Relaxed structures: HfNiSi3

Films of HfNiSi3 with (100) faces were cut to different thicknesses. Each has the bulk's composition, and bare surfaces. Indices refer to the conventional cell of the ordered crystal (Cmmm). The in-plane lattice was held at the bulk's, and all atoms relaxed.

HfNiSi3 (Cmmm), relaxed in r2SCAN+rVV10+SOC:
{"group": "Cmmm", "cell": {"a": 3.87, "b": 20.106, "c": 3.75}, "sites": [["Hf", "4i", 0, 0.1734, 0], ["Ni", "4j", 0, 0.3862, 0.5], ["Si", "4i", 0, 0.4422, 0], ["Si", "4j", 0, 0.0584, 0.5], ["Si", "4j", 0, 0.2797, 0.5]]}

The (100) surface of HfNiSi3 (Cmmm), 3.9 Å film, relaxed in r2SCAN:
20
Lattice="3.7627 0 0 0 20.1258 0 0 0 14.9333" pbc="T T F"
Ni 1.881 2.544 6.006
Ni 1.881 17.581 6.006
Si 0 1.173 6.123
Si 0 18.952 6.123
Si 1.881 4.842 6.265
Si 1.881 15.284 6.265
Si 1.881 8.862 7.086
Si 1.881 11.264 7.086
Hf 0 6.653 7.176
Hf 0 13.473 7.176
Si 1.881 1.201 7.847
Hf 0 3.41 7.757
Hf 0 16.716 7.757
Si 1.881 18.925 7.847
Si 1.881 5.221 8.668
Si 1.881 14.905 8.668
Si 0 8.89 8.81
Si 0 11.236 8.81
Ni 1.881 7.518 8.927
Ni 1.881 12.607 8.927

The (100) surface of HfNiSi3 (Cmmm), 3.9 Å film, relaxed in PBEsol:
20
Lattice="3.7414 0 0 0 20.1248 0 0 0 14.9333" pbc="T T F"
Ni 1.871 2.549 6.019
Ni 1.871 17.576 6.019
Si 0 1.175 6.129
Si 0 18.95 6.129
Si 1.871 4.845 6.266
Si 1.871 15.28 6.266
Si 1.871 8.856 7.063
Si 1.871 11.269 7.063
Hf 0 6.653 7.179
Hf 0 13.471 7.179
Hf 0 3.409 7.755
Hf 0 16.716 7.755
Si 1.871 1.207 7.87
Si 1.871 18.918 7.87
Si 1.871 5.217 8.668
Si 1.871 14.907 8.668
Si 0 8.888 8.804
Si 0 11.237 8.804
Ni 1.871 7.514 8.914
Ni 1.871 12.611 8.914

The (100) surface of HfNiSi3 (Cmmm), 5.8 Å film, relaxed in r2SCAN:
30
Lattice="3.7627 0 0 0 20.1258 0 0 0 16.8666" pbc="T T F"
Si 1.881 4.639 6.368
Si 1.881 8.84 6.362
Si 1.881 11.285 6.362
Si 1.881 15.487 6.368
Si 0 1.205 6.605
Ni 1.881 2.415 6.642
Ni 1.881 17.71 6.642
Si 0 18.921 6.605
Hf 0 6.73 6.688
Hf 0 13.395 6.688
Si 1.881 1.162 8.433
Hf 0 3.649 8.433
Si 1.881 5.684 8.433
Ni 1.881 7.836 8.433
Si 0 8.937 8.433
Si 0 11.189 8.433
Ni 1.881 12.29 8.433
Si 1.881 14.442 8.433
Hf 0 16.477 8.433
Si 1.881 18.964 8.433
Ni 1.881 2.415 10.225
Hf 0 6.73 10.178
Hf 0 13.395 10.178
Ni 1.881 17.71 10.225
Si 0 1.205 10.262
Si 0 18.921 10.262
Si 1.881 4.639 10.499
Si 1.881 8.84 10.505
Si 1.881 11.285 10.505
Si 1.881 15.487 10.499

The (100) surface of HfNiSi3 (Cmmm), 5.8 Å film, relaxed in PBEsol:
30
Lattice="3.7414 0 0 0 20.1248 0 0 0 16.8666" pbc="T T F"
Si 1.871 4.643 6.358
Si 1.871 8.838 6.373
Si 1.871 11.287 6.373
Si 1.871 15.482 6.358
Si 0 1.208 6.608
Ni 1.871 2.429 6.65
Ni 1.871 17.696 6.65
Si 0 18.917 6.608
Hf 0 6.725 6.697
Hf 0 13.4 6.697
Si 1.871 1.163 8.433
Hf 0 3.639 8.433
Si 1.871 5.671 8.433
Ni 1.871 7.825 8.433
Si 0 8.936 8.433
Si 0 11.189 8.433
Ni 1.871 12.3 8.433
Si 1.871 14.454 8.433
Hf 0 16.486 8.433
Si 1.871 18.962 8.433
Ni 1.871 2.429 10.217
Hf 0 6.725 10.17
Hf 0 13.4 10.17
Ni 1.871 17.696 10.217
Si 0 1.208 10.259
Si 0 18.917 10.259
Si 1.871 4.643 10.509
Si 1.871 8.838 10.494
Si 1.871 11.287 10.494
Si 1.871 15.482 10.509

The (100) surface of HfNiSi3 (Cmmm), 7.7 Å film, relaxed in r2SCAN+rVV10+SOC:
40
Lattice="3.7503 0 0 0 20.1057 0 0 0 18.7999" pbc="T T F"
Si 1.875 4.695 6.346
Si 1.875 15.411 6.346
Si 0 1.225 6.404
Ni 1.875 2.462 6.4
Ni 1.875 17.644 6.4
Si 0 18.881 6.404
Si 1.875 8.828 6.612
Si 1.875 11.277 6.612
Hf 0 6.732 6.833
Hf 0 13.373 6.833
Si 1.875 1.171 8.163
Si 1.875 18.934 8.163
Hf 0 3.548 8.3
Hf 0 16.558 8.3
Si 1.875 5.664 8.466
Si 0 8.907 8.485
Si 0 11.199 8.485
Si 1.875 14.442 8.466
Ni 1.875 7.804 8.718
Ni 1.875 12.302 8.718
Ni 1.875 2.249 10.082
Ni 1.875 17.857 10.082
Si 0 1.146 10.315
Si 1.875 4.389 10.334
Si 1.875 15.716 10.334
Si 0 18.96 10.315
Hf 0 6.505 10.5
Hf 0 13.601 10.5
Si 1.875 8.882 10.637
Si 1.875 11.224 10.637
Hf 0 3.321 11.967
Hf 0 16.785 11.967
Si 1.875 1.224 12.188
Si 1.875 18.881 12.188
Ni 1.875 7.591 12.4
Si 0 8.828 12.396
Si 0 11.278 12.396
Ni 1.875 12.515 12.4
Si 1.875 5.358 12.454
Si 1.875 14.748 12.454
